Relaxed structures from a DFT study of Na on Zr's site in ZrO2 (Pca21)

They can include metastable forms and reference structures, such as a clean host or a free molecule. Learned potentials proposed many of the starting structures, and made any amorphous part.

A periodic cell (NaO64Zr31, net moment 1 μB), relaxed in HSE06:
96
Lattice="10.5722 0 0 5.2861 -10.1442 0 5.2861 0 -10.1948" pbc="T T T"
Zr 10.715 -3.874 -10.179
Zr 16.014 -3.812 -10.168
Zr 13.355 -1.158 -10.191
Zr 18.511 -6.199 -10.086
Zr 13.473 -6.102 -10.107
Na 10.622 -9.189 -10.038
O 14.625 -9.955 -8.956
O 11.921 -0.181 -8.954
O 11.994 -5.242 -8.903
O 17.257 -5.218 -8.869
O 9.327 -4.88 -8.926
O 14.655 -4.905 -8.906
O 19.752 -10.078 -8.825
O 6.75 -0.272 -8.839
O 8.689 -7.294 -8.463
O 16.603 -7.899 -8.438
O 13.945 -7.277 -8.406
O 11.274 -2.872 -8.403
O 13.936 -2.295 -8.413
O 8.659 -2.204 -8.387
O 5.991 -2.875 -8.348
O 11.319 -7.932 -8.065
Zr 18.345 -8.998 -7.694
Zr 10.38 -1.178 -7.676
Zr 5.107 -1.147 -7.669
Zr 12.991 -8.965 -7.645
Zr 10.393 -6.272 -7.608
Zr 15.686 -6.28 -7.599
Zr 13.022 -3.868 -7.606
Zr 7.774 -3.841 -7.615
O 14.437 -9.966 -6.396
O 6.473 -5.233 -6.357
O 14.397 -4.907 -6.37
O 11.796 -0.183 -6.425
O 9.149 -9.94 -6.337
O 11.754 -5.255 -6.315
O 9.11 -4.897 -6.347
O 6.492 -0.183 -6.335
O 7.208 -7.93 -5.891
O 4.547 -2.196 -5.86
O 15.145 -7.254 -5.816
O 9.845 -7.248 -5.772
O 7.209 -2.853 -5.823
O 12.476 -2.873 -5.827
O 9.851 -2.208 -5.849
O 12.559 -7.988 -5.685
Zr 16.026 -8.973 -5.151
Zr 10.751 -8.946 -5.101
Zr 8.089 -6.284 -5.092
Zr 13.356 -6.254 -5.064
Zr 10.714 -3.87 -5.054
Zr 5.443 -3.847 -5.135
Zr 8.102 -1.158 -5.1
Zr 13.385 -1.199 -5.13
O 14.66 -9.951 -3.856
O 11.99 -0.176 -3.914
O 9.345 -9.976 -3.822
O 6.715 -5.218 -3.842
O 12.015 -5.249 -3.768
O 9.357 -4.904 -3.797
O 14.642 -4.841 -3.84
O 6.711 -0.185 -3.811
O 6.051 -7.933 -3.368
O 8.623 -7.281 -3.264
O 5.996 -2.857 -3.304
O 3.339 -2.201 -3.292
O 8.664 -2.205 -3.319
O 11.268 -7.936 -3.248
O 14.006 -7.263 -3.227
O 11.296 -2.876 -3.239
Zr 7.762 -9.062 -2.662
Zr 5.199 -6.191 -2.723
Zr 13.053 -8.963 -2.57
Zr 7.767 -3.83 -2.556
Zr 10.377 -6.262 -2.539
Zr 13.041 -3.88 -2.508
Zr 5.114 -1.192 -2.547
Zr 10.407 -1.13 -2.513
O 14.307 -10.061 -1.362
O 1.35 -0.256 -1.386
O 9.126 -9.905 -1.274
O 3.872 -5.178 -1.265
O 6.5 -5.193 -1.298
O 6.434 -0.142 -1.277
O 11.722 -5.245 -1.225
O 9.139 -4.823 -1.246
O 6.952 -7.793 -0.786
O 5.719 -7.304 -0.797
O 7.191 -2.851 -0.759
O 4.527 -2.247 -0.786
O 12.582 -7.919 -0.738
O 9.751 -7.271 -0.736
O 1.964 -2.935 -0.68
O 9.88 -2.16 -0.721
Zr 10.713 -8.957 -0.011
Zr 2.756 -1.132 -0.012

A periodic cell (NaO64Zr31, charge -1), relaxed in HSE06:
96
Lattice="10.5722 0 0 5.2861 -10.1442 0 5.2861 0 -10.1948" pbc="T T T"
Zr 13.396 -6.147 -10.163
Zr 10.714 -3.871 -10.181
Zr 16.004 -3.84 -10.164
Zr 13.365 -1.154 -10.182
Na 10.685 -9.16 -10.052
Zr 18.538 -6.198 -10.09
O 14.637 -9.971 -8.95
O 11.989 -5.251 -8.906
O 17.261 -5.233 -8.873
O 9.329 -4.88 -8.917
O 14.64 -4.912 -8.905
O 11.933 -0.183 -8.947
O 19.775 -10.073 -8.821
O 6.766 -0.281 -8.818
O 16.592 -7.906 -8.439
O 8.681 -7.287 -8.444
O 13.921 -7.291 -8.433
O 11.284 -2.877 -8.393
O 13.939 -2.288 -8.395
O 8.663 -2.219 -8.38
O 5.989 -2.884 -8.35
O 11.316 -7.944 -8.032
Zr 18.352 -9 -7.699
Zr 5.112 -1.151 -7.661
Zr 10.382 -1.189 -7.672
Zr 12.996 -8.965 -7.634
Zr 10.397 -6.275 -7.608
Zr 15.668 -6.279 -7.619
Zr 7.769 -3.851 -7.611
Zr 13.033 -3.883 -7.612
O 14.434 -9.984 -6.393
O 6.46 -5.241 -6.355
O 14.397 -4.912 -6.357
O 11.799 -0.193 -6.419
O 9.148 -9.946 -6.333
O 11.76 -5.258 -6.319
O 9.101 -4.909 -6.343
O 6.486 -0.187 -6.318
O 7.22 -7.933 -5.918
O 15.132 -7.276 -5.857
O 9.852 -7.249 -5.76
O 7.214 -2.861 -5.819
O 12.488 -2.875 -5.823
O 4.553 -2.201 -5.843
O 9.859 -2.215 -5.845
O 12.561 -7.994 -5.664
Zr 16.035 -8.974 -5.163
Zr 10.748 -8.946 -5.081
Zr 8.08 -6.295 -5.085
Zr 5.441 -3.86 -5.113
Zr 10.724 -3.876 -5.056
Zr 8.102 -1.165 -5.093
Zr 13.393 -1.198 -5.112
Zr 13.379 -6.265 -5.04
O 14.67 -9.946 -3.856
O 11.998 -0.17 -3.896
O 9.35 -9.977 -3.806
O 12.022 -5.252 -3.77
O 6.733 -5.216 -3.824
O 9.367 -4.901 -3.796
O 14.659 -4.855 -3.817
O 6.721 -0.182 -3.799
O 6.074 -7.914 -3.454
O 8.636 -7.285 -3.275
O 6.001 -2.84 -3.306
O 3.343 -2.209 -3.286
O 8.666 -2.202 -3.324
O 11.28 -7.935 -3.237
O 14.015 -7.265 -3.222
O 11.299 -2.881 -3.247
Zr 7.719 -9.031 -2.61
Zr 13.068 -8.958 -2.56
Zr 5.245 -6.223 -2.645
Zr 10.376 -6.266 -2.541
Zr 13.051 -3.893 -2.503
Zr 7.766 -3.829 -2.541
Zr 5.114 -1.18 -2.538
Zr 10.408 -1.143 -2.515
O 14.299 -10.092 -1.371
O 1.346 -0.293 -1.379
O 9.114 -9.909 -1.26
O 3.849 -5.12 -1.254
O 6.504 -5.109 -1.301
O 6.423 -0.124 -1.272
O 11.719 -5.255 -1.224
O 9.126 -4.846 -1.248
O 6.924 -7.687 -0.902
O 5.495 -7.351 -0.886
O 7.19 -2.812 -0.751
O 4.528 -2.236 -0.779
O 12.597 -7.92 -0.725
O 9.747 -7.28 -0.746
O 1.959 -2.946 -0.675
O 9.878 -2.188 -0.724
Zr 10.702 -8.955 -0.006
Zr 2.752 -1.145 -0.007

A periodic cell (NaO64Zr31, charge -2, net moment 1 μB), relaxed in HSE06:
96
Lattice="10.5722 0 0 5.2861 -10.1442 0 5.2861 0 -10.1948" pbc="T T T"
Zr 18.613 -6.202 -10.169
Zr 15.998 -3.875 -10.163
Zr 13.391 -1.162 -10.191
Na 10.765 -9.013 -10.122
O 14.638 -9.969 -8.944
O 19.807 -10.045 -8.863
O 11.999 -5.265 -8.917
O 17.277 -5.249 -8.894
O 9.351 -4.9 -8.939
O 14.66 -4.919 -8.904
O 11.953 -0.2 -8.946
O 6.766 -0.28 -8.826
O 16.583 -7.949 -8.387
O 13.945 -7.299 -8.387
O 8.637 -7.25 -8.371
O 5.989 -2.888 -8.352
O 11.287 -2.889 -8.377
O 13.946 -2.272 -8.4
O 8.669 -2.228 -8.369
O 11.326 -7.929 -8.073
Zr 18.365 -8.986 -7.699
Zr 10.395 -1.187 -7.674
Zr 5.117 -1.137 -7.682
Zr 13.002 -8.975 -7.642
Zr 10.4 -6.274 -7.618
Zr 15.685 -6.275 -7.637
Zr 7.76 -3.87 -7.635
Zr 13.051 -3.903 -7.648
O 14.446 -9.977 -6.391
O 6.48 -5.24 -6.361
O 9.126 -4.885 -6.357
O 14.414 -4.9 -6.369
O 11.807 -0.187 -6.412
O 9.154 -9.941 -6.35
O 11.782 -5.257 -6.338
O 6.493 -0.188 -6.328
O 7.23 -7.939 -5.863
O 15.151 -7.258 -5.824
O 9.874 -7.238 -5.763
O 7.223 -2.864 -5.827
O 12.508 -2.873 -5.822
O 4.566 -2.189 -5.836
O 9.872 -2.198 -5.837
O 12.563 -7.992 -5.687
Zr 16.05 -8.966 -5.14
Zr 10.747 -8.949 -5.085
Zr 8.099 -6.274 -5.088
Zr 13.378 -6.258 -5.077
Zr 5.452 -3.853 -5.12
Zr 10.74 -3.872 -5.076
Zr 8.111 -1.173 -5.1
Zr 13.389 -1.171 -5.101
O 14.663 -9.946 -3.856
O 11.995 -0.142 -3.879
O 9.377 -9.981 -3.819
O 6.74 -5.217 -3.824
O 12.021 -5.241 -3.795
O 9.376 -4.889 -3.814
O 14.661 -4.877 -3.845
O 6.729 -0.191 -3.808
O 6.009 -7.899 -3.356
O 8.66 -7.272 -3.294
O 5.989 -2.863 -3.289
O 11.284 -2.863 -3.266
O 3.348 -2.197 -3.282
O 8.648 -2.218 -3.321
O 11.283 -7.953 -3.241
O 13.951 -7.248 -3.23
Zr 13.07 -8.979 -2.559
Zr 5.145 -6.216 -2.629
Zr 7.723 -8.953 -2.509
Zr 10.397 -6.263 -2.547
Zr 7.769 -3.854 -2.541
Zr 13.034 -3.86 -2.518
Zr 5.117 -1.172 -2.542
Zr 10.425 -1.134 -2.514
O 14.326 -10.094 -1.375
O 1.355 -0.331 -1.367
O 9.168 -9.927 -1.271
O 6.428 -5.243 -1.272
O 11.753 -5.241 -1.252
O 3.832 -4.883 -1.28
O 9.101 -4.907 -1.273
O 6.466 -0.144 -1.28
O 7.28 -7.855 -0.847
O 4.519 -7.243 -0.811
O 12.599 -7.941 -0.721
O 9.921 -7.245 -0.716
O 1.94 -2.924 -0.674
O 7.195 -2.868 -0.746
O 4.56 -2.187 -0.742
O 9.861 -2.223 -0.737
Zr 10.726 -8.966 -0.003
Zr 8.077 -6.288 -0.001
Zr 5.429 -3.869 -0.001
Zr 2.764 -1.148 -0.013

A periodic cell (NaO64Zr31, charge -3), relaxed in HSE06:
96
Lattice="10.5722 0 0 5.2861 -10.1442 0 5.2861 0 -10.1948" pbc="T T T"
Zr 16.031 -3.898 -10.174
Zr 13.388 -1.169 -10.183
Na 10.714 -8.926 -10.141
O 14.626 -9.971 -8.933
O 19.807 -10.044 -8.856
O 12.003 -5.254 -8.922
O 17.285 -5.259 -8.904
O 9.36 -4.892 -8.924
O 14.657 -4.907 -8.909
O 11.948 -0.204 -8.94
O 6.753 -0.269 -8.827
O 16.576 -7.964 -8.375
O 8.643 -7.266 -8.363
O 13.945 -7.294 -8.407
O 5.992 -2.888 -8.363
O 11.29 -2.881 -8.369
O 13.942 -2.266 -8.384
O 8.66 -2.232 -8.373
O 11.337 -7.915 -8.102
Zr 18.356 -8.994 -7.691
Zr 15.697 -6.271 -7.659
Zr 10.383 -1.188 -7.673
Zr 5.118 -1.143 -7.68
Zr 13.001 -8.969 -7.647
Zr 10.402 -6.274 -7.625
Zr 7.755 -3.892 -7.649
Zr 13.052 -3.904 -7.645
O 14.432 -9.985 -6.382
O 11.78 -5.251 -6.35
O 6.477 -5.25 -6.363
O 9.12 -4.891 -6.353
O 14.421 -4.903 -6.37
O 11.797 -0.191 -6.407
O 9.149 -9.95 -6.345
O 6.483 -0.185 -6.325
O 7.234 -7.945 -5.854
O 15.152 -7.275 -5.855
O 9.875 -7.247 -5.774
O 7.22 -2.869 -5.83
O 12.511 -2.877 -5.817
O 4.572 -2.204 -5.829
O 9.871 -2.204 -5.839
O 12.554 -7.986 -5.713
Zr 16.044 -8.966 -5.133
Zr 10.75 -8.946 -5.078
Zr 8.093 -6.272 -5.08
Zr 13.397 -6.266 -5.079
Zr 5.454 -3.882 -5.089
Zr 10.739 -3.878 -5.082
Zr 8.106 -1.184 -5.091
Zr 13.396 -1.181 -5.097
O 12.006 -0.152 -3.877
O 9.384 -9.986 -3.817
O 14.677 -9.959 -3.846
O 6.767 -5.205 -3.826
O 12.021 -5.243 -3.813
O 9.391 -4.896 -3.812
O 14.667 -4.903 -3.82
O 6.744 -0.179 -3.799
O 6.007 -7.915 -3.354
O 8.666 -7.277 -3.303
O 13.92 -7.274 -3.291
O 5.993 -2.851 -3.287
O 11.283 -2.863 -3.275
O 3.352 -2.196 -3.28
O 8.652 -2.222 -3.324
O 11.277 -7.952 -3.248
Zr 7.722 -8.951 -2.516
Zr 13.068 -8.968 -2.529
Zr 5.109 -6.29 -2.491
Zr 10.407 -6.264 -2.543
Zr 7.769 -3.868 -2.541
Zr 13.042 -3.87 -2.534
Zr 5.122 -1.169 -2.531
Zr 10.426 -1.145 -2.505
O 14.315 -10.112 -1.369
O 1.342 -0.31 -1.362
O 9.158 -9.918 -1.269
O 11.785 -5.254 -1.275
O 6.473 -5.192 -1.277
O 9.125 -4.898 -1.277
O 3.845 -4.79 -1.273
O 6.454 -0.159 -1.27
O 7.282 -7.836 -0.872
O 4.484 -7.137 -0.816
O 12.504 -7.969 -0.714
O 9.903 -7.236 -0.719
O 1.933 -2.904 -0.693
O 7.197 -2.851 -0.744
O 4.564 -2.162 -0.724
O 9.863 -2.234 -0.728
Zr 10.719 -8.955 -0.006
Zr 8.076 -6.276 -0.013
Zr 13.429 -6.271 -0.017
Zr 5.431 -3.862 -0.002
Zr 2.754 -1.139 -0.011

A periodic cell (NaO64Zr31, charge +1, net moment 2 μB), relaxed in DD-RSH-CAM:
96
Lattice="10.5722 0 0 5.2861 -10.1442 0 5.2861 0 -10.1948" pbc="T T T"
Zr 16.024 -8.984 -10.179
Zr 10.737 -3.857 -10.166
Zr 15.998 -3.863 -10.152
Zr 8.051 -1.153 -10.178
Zr 13.385 -1.175 -10.156
Zr 13.368 -6.158 -10.094
Zr 18.524 -6.225 -10.077
O 10.922 -7.122 -9.62
O 14.699 -9.993 -8.897
O 17.27 -5.206 -8.855
O 14.669 -4.963 -8.876
O 9.311 -4.824 -8.899
O 11.987 -0.161 -8.925
O 19.831 -10.025 -8.815
O 12.014 -5.163 -8.825
O 6.782 -0.086 -8.815
O 16.573 -7.894 -8.429
O 13.786 -7.334 -8.392
O 6.01 -2.81 -8.397
O 11.301 -2.835 -8.422
O 13.958 -2.287 -8.422
O 8.65 -2.178 -8.353
O 8.649 -7.241 -8.331
Zr 18.356 -8.985 -7.653
Zr 5.108 -1.127 -7.652
Zr 13.191 -9.085 -7.558
Zr 15.663 -6.29 -7.573
Zr 7.715 -3.801 -7.625
Zr 13.057 -3.848 -7.566
Zr 10.437 -1.216 -7.628
Zr 10.281 -6.074 -7.548
O 9.061 -4.914 -6.36
O 11.778 -0.149 -6.395
O 9.133 -9.963 -6.307
O 14.446 -10.03 -6.326
O 6.4 -5.228 -6.339
O 11.688 -5.194 -6.28
O 14.33 -4.968 -6.327
O 6.482 -0.152 -6.323
O 12.409 -7.885 -5.985
O 9.83 -7.303 -5.929
O 4.541 -2.245 -5.897
O 7.17 -7.92 -5.846
O 15.075 -7.35 -5.844
O 7.189 -2.857 -5.829
O 12.467 -2.831 -5.838
O 9.85 -2.244 -5.843
Zr 16.05 -8.979 -5.066
Zr 10.735 -8.944 -5.079
Zr 8.093 -6.319 -5.064
Zr 5.43 -3.863 -5.088
Zr 13.409 -1.216 -5.088
Zr 13.332 -6.299 -5.044
Zr 10.737 -3.836 -4.984
Zr 8.106 -1.236 -5.035
O 12.042 -0.17 -3.892
O 9.416 -10.034 -3.792
O 14.694 -10.004 -3.819
O 6.749 -5.27 -3.79
O 9.397 -4.955 -3.796
O 14.699 -4.927 -3.824
O 6.756 -0.176 -3.8
O 12.066 -5.233 -3.748
O 11.364 -7.891 -3.359
O 8.739 -7.377 -3.397
O 14.024 -7.32 -3.254
O 6.032 -2.877 -3.307
O 3.394 -2.264 -3.316
O 8.696 -2.286 -3.334
O 6.066 -7.946 -3.241
O 11.329 -2.867 -3.239
Zr 7.84 -9.086 -2.615
Zr 5.195 -6.214 -2.636
Zr 13.077 -9 -2.534
Zr 10.413 -6.281 -2.528
Zr 7.777 -3.882 -2.516
Zr 13.072 -3.887 -2.462
Zr 5.149 -1.224 -2.509
Zr 10.432 -1.173 -2.485
O 1.389 -0.341 -1.386
O 14.32 -10.105 -1.346
O 3.824 -5.084 -1.261
O 6.461 -0.153 -1.26
O 9.185 -10.001 -1.248
O 6.468 -5.259 -1.232
O 11.714 -5.257 -1.209
O 9.106 -4.896 -1.238
O 7.572 -7.906 -0.867
O 9.8 -7.312 -0.755
O 7.178 -2.848 -0.773
O 4.516 -2.273 -0.777
O 12.558 -7.916 -0.746
O 1.953 -2.939 -0.663
O 9.865 -2.217 -0.735
O 4.77 -7.173 -0.372
Na 5.413 -9.3 -0.073

A periodic cell (NaO64Zr31, net moment 1 μB), relaxed in DD-RSH-CAM:
96
Lattice="10.5722 0 0 5.2861 -10.1442 0 5.2861 0 -10.1948" pbc="T T T"
Zr 15.991 -8.956 -10.191
Zr 10.718 -3.868 -10.165
Zr 16.011 -3.807 -10.156
Zr 13.356 -1.161 -10.173
Zr 8.034 -1.136 -10.193
Zr 18.501 -6.199 -10.071
Zr 13.48 -6.107 -10.084
Na 10.633 -9.193 -10.012
O 14.644 -9.973 -8.947
O 12.022 -5.217 -8.898
O 17.278 -5.197 -8.856
O 9.35 -4.898 -8.925
O 14.683 -4.931 -8.9
O 11.939 -0.162 -8.946
O 19.766 -10.095 -8.807
O 6.764 -0.26 -8.826
O 16.621 -7.877 -8.463
O 8.698 -7.309 -8.479
O 13.965 -7.297 -8.423
O 6.001 -2.857 -8.369
O 11.289 -2.848 -8.423
O 13.95 -2.32 -8.44
O 8.672 -2.226 -8.412
O 11.346 -7.9 -8.099
Zr 18.351 -8.996 -7.684
Zr 5.112 -1.153 -7.655
Zr 10.376 -1.182 -7.664
Zr 12.988 -8.957 -7.634
Zr 10.392 -6.276 -7.6
Zr 15.694 -6.286 -7.583
Zr 13.025 -3.86 -7.592
Zr 7.775 -3.83 -7.602
O 14.415 -9.983 -6.384
O 14.369 -4.928 -6.366
O 11.77 -0.162 -6.422
O 9.124 -9.957 -6.32
O 6.446 -5.212 -6.348
O 11.727 -5.236 -6.309
O 9.081 -4.914 -6.342
O 6.465 -0.161 -6.326
O 7.19 -7.907 -5.915
O 4.529 -2.217 -5.883
O 9.835 -2.231 -5.871
O 9.829 -7.269 -5.8
O 15.129 -7.274 -5.833
O 7.192 -2.827 -5.846
O 12.46 -2.85 -5.846
O 12.54 -7.97 -5.704
Zr 16.021 -8.968 -5.135
Zr 10.744 -8.941 -5.084
Zr 8.087 -6.294 -5.083
Zr 13.351 -6.26 -5.052
Zr 5.443 -3.837 -5.126
Zr 8.1 -1.162 -5.087
Zr 13.384 -1.204 -5.114
Zr 10.708 -3.864 -5.042
O 12.016 -0.154 -3.915
O 9.366 -9.992 -3.804
O 14.682 -9.97 -3.846
O 6.733 -5.207 -3.833
O 12.036 -5.233 -3.762
O 9.376 -4.922 -3.791
O 14.664 -4.855 -3.842
O 6.732 -0.168 -3.804
O 6.07 -7.912 -3.383
O 11.284 -7.915 -3.267
O 8.644 -7.305 -3.292
O 11.308 -2.858 -3.26
O 6.01 -2.838 -3.327
O 3.352 -2.223 -3.311
O 8.675 -2.229 -3.341
O 14.024 -7.28 -3.244
Zr 7.775 -9.066 -2.655
Zr 5.207 -6.18 -2.719
Zr 13.051 -8.956 -2.555
Zr 10.382 -6.265 -2.527
Zr 13.041 -3.878 -2.496
Zr 7.764 -3.828 -2.536
Zr 5.121 -1.2 -2.53
Zr 10.408 -1.139 -2.495
O 14.29 -10.074 -1.355
O 1.337 -0.251 -1.385
O 9.109 -9.924 -1.261
O 3.842 -5.198 -1.268
O 6.47 -5.173 -1.293
O 6.413 -0.122 -1.27
O 11.701 -5.231 -1.213
O 9.117 -4.839 -1.238
O 12.575 -7.899 -0.758
O 6.955 -7.78 -0.799
O 5.724 -7.342 -0.82
O 9.741 -7.287 -0.757
O 7.175 -2.821 -0.782
O 4.511 -2.269 -0.809
O 1.947 -2.92 -0.698
O 9.864 -2.179 -0.742

A periodic cell (NaO64Zr31, charge -1), relaxed in DD-RSH-CAM:
96
Lattice="10.5722 0 0 5.2861 -10.1442 0 5.2861 0 -10.1948" pbc="T T T"
Zr 15.98 -8.95 -10.186
Zr 10.712 -3.865 -10.167
Zr 13.361 -1.16 -10.163
Zr 8.031 -1.149 -10.191
Zr 13.392 -6.16 -10.141
Zr 18.525 -6.202 -10.074
Zr 15.998 -3.833 -10.147
Na 10.689 -9.147 -10.033
O 14.655 -9.99 -8.94
O 12.008 -5.225 -8.898
O 17.278 -5.212 -8.859
O 9.35 -4.898 -8.915
O 14.663 -4.937 -8.9
O 11.949 -0.163 -8.941
O 19.792 -10.088 -8.811
O 6.778 -0.264 -8.808
O 16.608 -7.885 -8.462
O 8.693 -7.305 -8.463
O 13.941 -7.317 -8.453
O 6 -2.86 -8.366
O 11.296 -2.854 -8.414
O 13.953 -2.315 -8.423
O 8.674 -2.241 -8.404
O 11.344 -7.909 -8.067
Zr 18.359 -8.998 -7.688
Zr 10.382 -1.195 -7.659
Zr 12.993 -8.955 -7.618
Zr 10.391 -6.279 -7.595
Zr 15.672 -6.285 -7.606
Zr 13.034 -3.879 -7.598
Zr 7.768 -3.845 -7.596
Zr 5.113 -1.152 -7.646
O 14.411 -10.005 -6.383
O 14.368 -4.933 -6.352
O 11.771 -0.172 -6.416
O 9.121 -9.964 -6.315
O 6.426 -5.22 -6.345
O 11.726 -5.236 -6.311
O 9.07 -4.927 -6.336
O 6.46 -0.166 -6.311
O 17.773 -7.909 -5.947
O 15.116 -7.301 -5.875
O 4.536 -2.224 -5.867
O 9.837 -2.241 -5.869
O 9.836 -7.272 -5.789
O 12.472 -2.854 -5.842
O 7.192 -2.834 -5.845
O 12.547 -7.973 -5.683
Zr 16.033 -8.97 -5.145
Zr 10.743 -8.941 -5.069
Zr 8.078 -6.309 -5.072
Zr 5.435 -3.855 -5.096
Zr 8.096 -1.169 -5.077
Zr 13.387 -1.205 -5.095
Zr 13.377 -6.269 -5.026
Zr 10.72 -3.868 -5.037
O 12.022 -0.147 -3.893
O 9.374 -9.993 -3.792
O 14.696 -9.97 -3.849
O 6.755 -5.205 -3.812
O 12.047 -5.235 -3.758
O 9.391 -4.922 -3.791
O 14.683 -4.874 -3.813
O 6.744 -0.162 -3.792
O 6.1 -7.89 -3.479
O 11.297 -7.915 -3.258
O 8.664 -7.316 -3.305
O 11.312 -2.859 -3.263
O 6.015 -2.822 -3.327
O 3.357 -2.229 -3.304
O 8.681 -2.224 -3.347
O 14.034 -7.284 -3.244
Zr 7.727 -9.031 -2.597
Zr 5.259 -6.224 -2.636
Zr 13.072 -8.951 -2.545
Zr 10.377 -6.271 -2.527
Zr 13.058 -3.888 -2.488
Zr 7.768 -3.822 -2.526
Zr 5.119 -1.188 -2.522
Zr 10.407 -1.15 -2.495
O 14.277 -10.114 -1.364
O 1.328 -0.283 -1.37
O 3.82 -5.144 -1.252
O 6.477 -5.082 -1.299
O 6.4 -0.102 -1.268
O 9.097 -9.927 -1.248
O 11.695 -5.238 -1.213
O 9.1 -4.864 -1.238
O 6.95 -7.674 -0.937
O 5.532 -7.38 -0.912
O 9.744 -7.297 -0.766
O 7.174 -2.783 -0.779
O 4.514 -2.257 -0.797
O 12.59 -7.899 -0.749
O 1.943 -2.929 -0.691
O 9.859 -2.209 -0.744

A periodic cell (NaO64Zr31, charge -2, net moment 1 μB), relaxed in DD-RSH-CAM:
96
Lattice="10.5722 0 0 5.2861 -10.1442 0 5.2861 0 -10.1948" pbc="T T T"
Zr 16.002 -8.959 -10.185
Zr 13.371 -6.292 -10.179
Zr 18.615 -6.211 -10.155
Zr 10.71 -3.86 -10.18
Zr 13.387 -1.172 -10.174
Na 10.764 -9.005 -10.102
Zr 16.001 -3.871 -10.146
O 19.82 -10.065 -8.85
O 14.662 -9.993 -8.933
O 12.026 -5.241 -8.912
O 17.309 -5.231 -8.886
O 9.382 -4.919 -8.934
O 14.686 -4.937 -8.896
O 11.972 -0.183 -8.94
O 6.78 -0.263 -8.813
O 16.605 -7.93 -8.417
O 8.655 -7.27 -8.388
O 13.966 -7.321 -8.415
O 6.002 -2.869 -8.371
O 11.301 -2.864 -8.4
O 13.962 -2.303 -8.43
O 8.681 -2.25 -8.398
O 11.352 -7.898 -8.105
Zr 18.369 -8.982 -7.687
Zr 10.395 -1.194 -7.657
Zr 5.118 -1.142 -7.67
Zr 13.004 -8.964 -7.633
Zr 10.4 -6.28 -7.604
Zr 15.694 -6.286 -7.628
Zr 7.765 -3.865 -7.622
Zr 13.051 -3.897 -7.631
O 14.417 -9.997 -6.381
O 6.45 -5.22 -6.356
O 9.095 -4.906 -6.351
O 14.387 -4.924 -6.367
O 11.78 -0.167 -6.407
O 9.129 -9.959 -6.336
O 11.752 -5.238 -6.33
O 6.463 -0.162 -6.32
O 7.214 -7.918 -5.885
O 7.203 -2.841 -5.852
O 4.553 -2.213 -5.862
O 9.851 -2.222 -5.86
O 9.856 -7.262 -5.788
O 15.135 -7.282 -5.847
O 12.492 -2.85 -5.845
O 12.55 -7.974 -5.708
Zr 16.047 -8.963 -5.126
Zr 10.743 -8.944 -5.065
Zr 8.095 -6.283 -5.072
Zr 13.374 -6.264 -5.063
Zr 5.45 -3.852 -5.103
Zr 10.735 -3.864 -5.063
Zr 8.104 -1.177 -5.086
Zr 13.385 -1.179 -5.086
O 12.021 -0.12 -3.873
O 9.405 -10.005 -3.813
O 14.688 -9.968 -3.847
O 6.76 -5.209 -3.809
O 12.046 -5.222 -3.783
O 9.406 -4.91 -3.807
O 14.69 -4.9 -3.839
O 6.756 -0.172 -3.799
O 6.031 -7.885 -3.378
O 11.3 -7.927 -3.263
O 8.68 -7.298 -3.32
O 6.001 -2.842 -3.311
O 11.294 -2.838 -3.289
O 3.361 -2.215 -3.302
O 8.66 -2.241 -3.345
O 13.968 -7.268 -3.25
Zr 5.157 -6.223 -2.616
Zr 13.067 -8.972 -2.544
Zr 7.735 -8.948 -2.495
Zr 10.397 -6.268 -2.529
Zr 7.77 -3.852 -2.53
Zr 13.034 -3.848 -2.499
Zr 5.123 -1.175 -2.527
Zr 10.424 -1.143 -2.496
O 14.3 -10.118 -1.37
O 1.332 -0.31 -1.36
O 9.146 -9.94 -1.26
O 6.401 -5.216 -1.259
O 3.804 -4.893 -1.277
O 9.073 -4.923 -1.264
O 6.441 -0.124 -1.269
O 11.729 -5.227 -1.243
O 7.272 -7.83 -0.871
O 4.526 -7.25 -0.815
O 7.18 -2.843 -0.773
O 4.54 -2.207 -0.765
O 9.846 -2.247 -0.758
O 12.584 -7.923 -0.742
O 9.906 -7.266 -0.738
O 1.925 -2.899 -0.694
Zr 2.757 -1.143 -0.003
